PtCrSb2 (P-3m1)

The starting structure is that of CrSb (P6_3/mmc), with half of the Cr replaced by Pt in one ordered arrangement.

GPAW relaxed the cell in PBEsol, with GPAW's PBE PAW data sets, plane waves to 550 eV, Gaussian smearing of 0.1 eV. A copy was also relaxed with the machine-learned potential MACE-MPA-0.

Computing times, on virtual CPUs of a shared server
Method | k-points | One run
PBEsol (GPAW) | 11×11×7 | 3.1 min on 4 CPUs
MACE-MPA-0 | n/a | under 1 s on 1 CPU
One run is the wall time to compute the 4-atom cell from scratch, at fixed geometry with those k-points, plus any analysis of its bands, orbitals and charges, which differs between methods.

The density of states is a broadened average over interpolated bands, and can be 20% or more from the value at the Fermi level itself. The Fermi velocity is from interpolated bands, which at times puts it 10 to 20% too low. The spins were started parallel, and another order may lie lower.

The crystal is trigonal (P-3m1). Its primitive cell in JSON:
{"lattice_angstrom": [[4.1267, 0.0, 0.0], [-2.0634, 3.5738, 0.0], [0.0, 0.0, 5.4451]], "species": ["Cr", "Sb", "Sb", "Pt"], "fractional": [[0.0, 0.0, 0.0], [0.6667, 0.3333, 0.2503], [0.3333, 0.6667, 0.7497], [0.0, 0.0, 0.5]]}

At 0 K, PBEsol finds no imaginary vibration at the zone centre.

Property | Method and value
Formation energy (eV/atom) | PBEsol gives −0.151, MACE-MPA-0 gives −0.207
Spin moment per atom (μB) | PBEsol gives 0.83
Volume per atom (Å³) | PBEsol gives 20.08, MACE-MPA-0 gives 20.80
Bulk modulus (GPa) | PBEsol gives 102, MACE-MPA-0 gives 87
Density of states at E_F (states/eV per atom) | PBEsol gives 0.61
Shear modulus (GPa) | PBEsol gives 39, MACE-MPA-0 gives 34
Debye temperature from elasticity (K) | PBEsol gives 240, MACE-MPA-0 gives 226
Highest phonon at Γ (cm⁻¹) | PBEsol gives 243, MACE-MPA-0 gives 179
Mean Fermi velocity (10⁵ m/s) | PBEsol gives 5.1

It has no band gap in PBEsol.